Computed properties of RuPt2Ni2Si5 (P4mm)

This crystal was derived from RuPt2Ni2Al5 (P4mm; itself made from NiAl by substitution) by replacing Al by Si.

Structure relaxed by PBEsol in the program VASP. Relaxed separately: the machine-learned potential PET-OMat-S.

Computing times, on virtual CPUs of a shared Intel Xeon server
Method | k-points | One run
PBEsol (VASP) | 11×11×2 | not given
r2SCAN (GPAW) | 11×11×2 | 3.6 min on 8 CPUs
TM (VASP) | 11×11×2 | not given
RPA@r2SCAN (VASP) | n/a | not given
PET-OMat-S | n/a | under 1 s on 1 CPU
One run is the wall time to compute the 10-atom cell from scratch, at fixed geometry with those k-points, plus any analysis of its bands, orbitals and charges, which differs between methods. The RPA's time for a cell covers about twenty starts of its program, on the primitive cell and several k-meshes, which count as one run.

A machine-learned potential finds that this structure, once disturbed, distorts and gains at least 109 meV per atom. The properties listed below are for a state with no moment on Ni. The density of states is a broadened average over interpolated bands, and can be 20% or more from the value at the Fermi level itself.

The crystal is tetragonal, P4mm (No. 99), with a = 3.000 Å, c = 13.956 Å. Its sites are Si 1b (1/2, 1/2, 0.9106), 1b (1/2, 1/2, 0.6942), 1b (1/2, 1/2, 0.4913), 1b (1/2, 1/2, 0.3111), 1b (1/2, 1/2, 0.0917); Ni 1a (0, 0, 0.0029), 1a (0, 0, 0.4007); Ru 1a (0, 0, 0.5956); Pt 1a (0, 0, 0.8012), 1a (0, 0, 0.2008).

At 0 K, PET-OMat-S finds it unstable, with imaginary vibration in a supercell of 40 atoms (down to 103i cm⁻¹). The RPA's numerical error is about 5 meV per atom in a crystal with a clear gap and 15 in one without, or at times three times that, so it doesn't resolve smaller differences. Its formation energies count from magnetic elements whose own energies can be 0.1 to 0.2 eV per atom off. In RPA@r2SCAN (VASP), at the PBEsol geometry and so with some strain energy, this crystal's formation energy from the elements is −0.185 eV/atom.

Method | Formation energy (eV/atom) | Volume per atom (Å³) | Bulk modulus (GPa) | Density of states at E_F (states/eV per atom)
PBEsol | −0.389 | 12.56 | n/a | 0.38
PET-OMat-S | −0.291 | 12.92 | 184 | n/a

It has no band gap in PBEsol.